Crystal record: Ru2NiCu5 (C2/m)

This crystal was modelled from Co2NiCu5 (C2/m; itself made from Cu by substitution) by replacing Co by Ru.

VASP relaxed the cell in PBEsol, with PBE PAW potentials (Ni, Cu, Ru_pv), a 500 eV cutoff, Gaussian smearing of 0.1 eV. A copy was also relaxed with the machine-learned potential PET-OMat-S.

Computing times, on virtual CPUs of a shared Intel Xeon server
Method | k-points | One run
PBEsol (VASP) | 10×10×10 | 2.9 min on 8 CPUs
PET-OMat-S | n/a | under 1 s on 1 CPU
One run is the wall time to compute the 8-atom cell from scratch, at fixed geometry with those k-points, plus any analysis of its bands, orbitals and charges, which differs between methods.

A machine-learned potential finds that this structure, once disturbed, distorts and gains at least 61 meV per atom. The properties listed below are for a state with no moment on Ni. The density of states is a broadened average over interpolated bands, and can be 20% or more from the value at the Fermi level itself.

The crystal is monoclinic, C2/m (No. 12), with a = 5.401 Å, b = 8.534 Å, c = 4.870 Å, β = 121.5°. Its sites are Ru 2d (0, 1/2, 1/2), 2b (0, 1/2, 0); Ni 2a (0, 0, 0); Cu 4e (1/4, 1/4, 0), 4f (1/4, 1/4, 1/2), 2c (0, 0, 1/2).

Formation energy (eV/atom): PBEsol gives 0.240, PET-OMat-S gives 0.230
Volume per atom (Å³): PBEsol gives 11.97, PET-OMat-S gives 12.42
Density of states at E_F (states/eV per atom): PBEsol gives 0.86

It has no band gap in PBEsol, and the states at the Fermi level are mainly Ru d, Ni d and Cu d.

At 0 K, PET-OMat-S finds it unstable against strain. In PBEsol it is unstable against its elements.